Crystal record: MoWO5 (Amm2)

MoWO5 was derived from TiWO5 (Pmn21; itself made from Ta2O5 by substitution) by replacing Ti by Mo.

VASP relaxed the cell in PBEsol, with PBE PAW potentials (O, Mo_sv, W_sv), a 520 eV cutoff, Gaussian smearing of 0.1 eV. A copy was also relaxed with the machine-learned potential PET-OMAD-S.

Computing times, on virtual CPUs of a shared server
Method | k-points | One run
PBEsol (VASP) | 8×8×3 | 2.1 min on 8 CPUs
r2SCAN (VASP) | 8×8×3 | 11 min on 4 CPUs
PET-OMAD-S | n/a | under 1 s on 1 CPU
One run is the wall time to compute the 14-atom cell from scratch, at fixed geometry with those k-points, plus any analysis of its bands, orbitals and charges, which differs between methods.

The density of states is a broadened average over interpolated bands, and can be 20% or more from the value at the Fermi level itself.

data_MoWO5
_symmetry_space_group_name_H-M 'Amm2'
_symmetry_Int_Tables_number 38
_cell_length_a 3.788
_cell_length_b 3.723
_cell_length_c 12.992
_cell_angle_alpha 90
_cell_angle_beta 90
_cell_angle_gamma 90
loop_
_atom_site_label
_atom_site_fract_x
_atom_site_fract_y
_atom_site_fract_z
O1 0 0 0.6928
O2 0 0 0.3115
O3 0.5 0 0.8543
O4 0.5 0 0.144
O5 0 0 0.9979
Mo1 0 0 0.1433
W1 0 0 0.8562

Property | Method and value
Formation energy (eV/atom) | PBEsol gives −2.087
Volume per atom (Å³) | PBEsol gives 13.09, PET-OMAD-S gives 13.11
Bulk modulus (GPa) | PET-OMAD-S gives 228
Density of states within 0.4 eV of E_F (states/eV per atom) | PBEsol gives 0.32

It has no band gap in PBEsol, and the states at the Fermi level are mainly Mo d and W d.

At 0 K, PET-OMAD-S finds no imaginary vibration in a supercell of 56 atoms.